Relaxed structures: PtAg3

The amount of Mo in PtAg3 was varied, by putting it in place of one Pt atom in cells of 36 and 16 atoms. In each cell the atoms and the lattice relaxed.

PtAg3 (Pm-3m), relaxed in LDA (VASP):
{"group": "Pm-3m", "cell": {"a": 3.972}, "sites": [["Ag", "3c", 0, 0.5, 0.5], ["Pt", "1a", 0, 0, 0]]}

Mo substituting for Pt in PtAg3 (Pm-3m), 11.1% Mo, spin-polarized, relaxed in r2SCAN (our DFT code):
{"group": "R-3", "cell": {"a": 9.953, "c": 21.124}, "sites": [["Ag", "9e", 0, 0.5, 0], ["Ag", "18f", 0.0012, 0.8313, 0.887], ["Ag", "18f", 0.0019, 0.8349, 0.2228], ["Ag", "18f", 0.0025, 0.1679, 0.445], ["Ag", "18f", 0.0036, 0.5027, 0.3333], ["Mo", "3a", 0, 0, 0], ["Pt", "6c", 0, 0, 0.3341], ["Pt", "18f", 0.0017, 0.6714, 0.1098]]}

Mo substituting for Pt in PtAg3 (Pm-3m), 11.1% Mo, spin-polarized, relaxed in PBEsol (our DFT code):
{"group": "R-3", "cell": {"a": 9.84, "c": 20.878}, "sites": [["Ag", "9e", 0, 0.5, 0], ["Ag", "18f", 0.0008, 0.8321, 0.8877], ["Ag", "18f", 0.0013, 0.8345, 0.2227], ["Ag", "18f", 0.0016, 0.1676, 0.4449], ["Ag", "18f", 0.0021, 0.5017, 0.3334], ["Mo", "3a", 0, 0, 0], ["Pt", "6c", 0, 0, 0.3339], ["Pt", "18f", 0.0012, 0.67, 0.1102]]}

Mo substituting for Pt in PtAg3 (Pm-3m), 25% Mo, spin-polarized, relaxed in r2SCAN (our DFT code):
{"group": "Im-3m", "cell": {"a": 8.154}, "sites": [["Ag", "24h", 0, 0.2517, 0.2517], ["Mo", "2a", 0, 0, 0], ["Pt", "6b", 0, 0, 0.5]]}

Mo substituting for Pt in PtAg3 (Pm-3m), 25% Mo, spin-polarized, relaxed in PBEsol (our DFT code):
{"group": "Im-3m", "cell": {"a": 8.049}, "sites": [["Ag", "24h", 0, 0.2504, 0.2504], ["Mo", "2a", 0, 0, 0], ["Pt", "6b", 0, 0, 0.5]]}

Mo substituting for Pt in PtAg3 (Pm-3m), 25% Mo, spin-polarized, relaxed in LDA (VASP) (doubtful):
{"group": "Im-3m", "cell": {"a": 7.955}, "sites": [["Ag", "24h", 0, 0.2495, 0.2495], ["Mo", "2a", 0, 0, 0], ["Pt", "6b", 0, 0, 0.5]]}

Mo substituting for Pt in PtAg3 (Pm-3m), 25% Mo, spin-polarized, relaxed in HSE06 (our DFT code):
{"group": "Im-3m", "cell": {"a": 8.198}, "sites": [["Ag", "24h", 0, 0.2524, 0.2524], ["Mo", "2a", 0, 0, 0], ["Pt", "6b", 0, 0, 0.5]]}
